Crystal record: WMoAl6 (P-6m2)

This crystal was derived from WMoRu6 (P-6m2; itself made from MoRu3 by substitution) by replacing Ru by Al.

We optimised the atoms and lattice with plane-wave PBEsol, keeping the symmetry. For comparison we relaxed it with the machine-learned potential SevenNet-0.

Computing times, on virtual CPUs of a shared Intel Xeon (Granite Rapids) server
Method | k-points | One run
PBEsol | 8×8×8 | 35 s on 1 CPU
r2SCAN | 8×8×8 | 25 s on 1 CPU
SevenNet-0 | n/a | under 1 s on 1 CPU
One run is the wall time to compute the 8-atom cell from scratch, at fixed geometry with those k-points, plus any analysis of its bands, orbitals and charges, which differs between methods.

A machine-learned potential finds that this structure, once disturbed, distorts and gains at least 54 meV per atom. The density of states is a broadened average over interpolated bands, and can be 20% or more from the value at the Fermi level itself.

The crystal is hexagonal (P-6m2). Its primitive cell in POSCAR format:
WMoAl6
1.0
5.5137 0 0
-2.7569 4.775 0
0 0 4.5319
Mo Al W
1 6 1
Direct
0.6667 0.3333 0
0.8327 0.1673 0.5
0.3346 0.1673 0.5
0.8327 0.6654 0.5
0.1673 0.8327 0
0.6654 0.8327 0
0.1673 0.3346 0
0.3333 0.6667 0.5

At 0 K, SevenNet-0 finds it unstable against strain.

Formation energy (eV/atom): PBEsol gives −0.057, SevenNet-0 gives −0.270
Volume per atom (Å³): PBEsol gives 14.91, SevenNet-0 gives 15.44
Density of states at E_F (states/eV per atom): PBEsol gives 0.71

It has no band gap in PBEsol, and the states at the Fermi level are mainly Mo d, W d and Al p.